Computed properties of K4CdZnSn2 (C2/m)

This crystal was built from Rb4CdZnSn2 (C2/m) by replacing Rb by K.

We optimised the atoms and lattice with plane-wave PBEsol in GPAW, keeping the symmetry. We then ran the hybrid HSE06 (VASP) on the result. For comparison we relaxed it with the machine-learned potential MACE-MPA-0.

Computing times, on virtual CPUs of a shared Intel Xeon server
Method | k-points | One run
PBEsol (GPAW) | 4×4×4 | 3.5 min on 2 CPUs
HSE06 (VASP) | 2×2×2 | not given
MACE-MPA-0 | n/a | under 1 s on 1 CPU
One run is the wall time to compute the 8-atom cell from scratch, at fixed geometry with those k-points, plus any analysis of its bands, orbitals and charges, which differs between methods.

The crystal is monoclinic (C2/m). Its primitive cell in POSCAR format:
K4CdZnSn2
1.0
4.1655 -5.3847 -0.0075
4.1655 5.3847 -0.0075
-0.1206 0 6.2606
Zn K Cd Sn
1 4 1 2
Direct
0 0 0.5
0.817 0.4724 0.7503
0.183 0.5276 0.2497
0.5276 0.183 0.2497
0.4724 0.817 0.7503
0 0 0
0.2598 0.2598 0.7377
0.7402 0.7402 0.2623

Property | Method and value
Band gap (eV) | PBEsol gives 0.10, HSE06 gives 0.48
Formation energy (eV/atom) | PBEsol gives −0.185, MACE-MPA-0 gives −0.191
Volume per atom (Å³) | PBEsol gives 35.11, MACE-MPA-0 gives 37.01
Bulk modulus (GPa) | PBEsol gives 16, MACE-MPA-0 gives 13
Shear modulus (GPa) | PBEsol gives 9, MACE-MPA-0 gives 6
Debye temperature from elasticity (K) | PBEsol gives 164, MACE-MPA-0 gives 142

At 0 K, MACE-MPA-0 finds no imaginary vibration in a supercell of 64 atoms.